Relaxed structures: Sb

In pure Sb at 1 GPa, every Sb atom was replaced by In or Sn. Each began in the structure of Sb, and the atoms and the lattice relaxed at 1 GPa within its symmetry.

Sb (Pm-3m), at 1 GPa, relaxed in PBE+D3(BJ) (GPAW):
{"group": "Pm-3m", "cell": {"a": 3.038}, "sites": [["Sb", "1b", 0.5, 0.5, 0.5]]}

In (Pm-3m), at 1 GPa, relaxed in PBE (VASP):
{"group": "Pm-3m", "cell": {"a": 3.057}, "sites": [["In", "1b", 0.5, 0.5, 0.5]]}

In (Pm-3m), at 1 GPa, relaxed in PBE+D3(BJ) (GPAW):
{"group": "Pm-3m", "cell": {"a": 2.998}, "sites": [["In", "1b", 0.5, 0.5, 0.5]]}

In (Pm-3m), at 1 GPa, relaxed in r2SCAN (VASP):
{"group": "Pm-3m", "cell": {"a": 3.017}, "sites": [["In", "1b", 0.5, 0.5, 0.5]]}

Sn (Pm-3m), at 1 GPa, relaxed in PBE (VASP):
{"group": "Pm-3m", "cell": {"a": 3.068}, "sites": [["Sn", "1b", 0.5, 0.5, 0.5]]}

Sn (Pm-3m), at 1 GPa, relaxed in PBE+D3(BJ) (GPAW):
{"group": "Pm-3m", "cell": {"a": 3.021}, "sites": [["Sn", "1b", 0.5, 0.5, 0.5]]}

Sn (Pm-3m), at 1 GPa, relaxed in r2SCAN (VASP):
{"group": "Pm-3m", "cell": {"a": 3.038}, "sites": [["Sn", "1b", 0.5, 0.5, 0.5]]}
